Relaxed structures: AlInMnNi

Biaxial strain was applied to AlInMnNi in the (001) plane. Positive strain is tensile. Indices refer to the conventional cell of the ordered crystal (P4/mmm). The atoms and the rest of the lattice relaxed, so that the only stress is the imposed one.

AlInMnNi (P4/mmm), spin-polarized, relaxed in PBE (Quantum ESPRESSO):
{"group": "P4/mmm", "cell": {"a": 2.925, "c": 13.653}, "sites": [["Al", "2g", 0, 0, 0.1052], ["In", "2g", 0, 0, 0.3699], ["Mn", "2h", 0.5, 0.5, 0.2238], ["Ni", "1c", 0.5, 0.5, 0], ["Ni", "1d", 0.5, 0.5, 0.5]]}

AlInMnNi (P4/mmm), +1% biaxial strain in the (001) plane, spin-polarized, relaxed in PBE (Quantum ESPRESSO):
{"group": "P4/mmm", "cell": {"a": 2.955, "c": 13.486}, "sites": [["Al", "2g", 0, 0, 0.1054], ["In", "2g", 0, 0, 0.3705], ["Mn", "2h", 0.5, 0.5, 0.2242], ["Ni", "1c", 0.5, 0.5, 0], ["Ni", "1d", 0.5, 0.5, 0.5]]}

AlInMnNi (P4/mmm), +2% biaxial strain in the (001) plane, spin-polarized, relaxed in PBE (Quantum ESPRESSO):
{"group": "P4/mmm", "cell": {"a": 2.984, "c": 13.325}, "sites": [["Al", "2g", 0, 0, 0.1056], ["In", "2g", 0, 0, 0.371], ["Mn", "2h", 0.5, 0.5, 0.2245], ["Ni", "1c", 0.5, 0.5, 0], ["Ni", "1d", 0.5, 0.5, 0.5]]}

AlInMnNi (P4/mmm), +3% biaxial strain in the (001) plane, spin-polarized, relaxed in PBE (Quantum ESPRESSO):
{"group": "P4/mmm", "cell": {"a": 3.013, "c": 13.18}, "sites": [["Al", "2g", 0, 0, 0.1059], ["In", "2g", 0, 0, 0.3714], ["Mn", "2h", 0.5, 0.5, 0.2248], ["Ni", "1c", 0.5, 0.5, 0], ["Ni", "1d", 0.5, 0.5, 0.5]]}

AlInMnNi (P4/mmm), +3% biaxial strain in the (001) plane, other dimensions held, spin-polarized, relaxed in PBE (Quantum ESPRESSO):
{"group": "P4/mmm", "cell": {"a": 3.013, "c": 13.653}, "sites": [["Al", "2g", 0, 0, 0.1042], ["In", "2g", 0, 0, 0.3721], ["Mn", "2h", 0.5, 0.5, 0.2236], ["Ni", "1c", 0.5, 0.5, 0], ["Ni", "1d", 0.5, 0.5, 0.5]]}
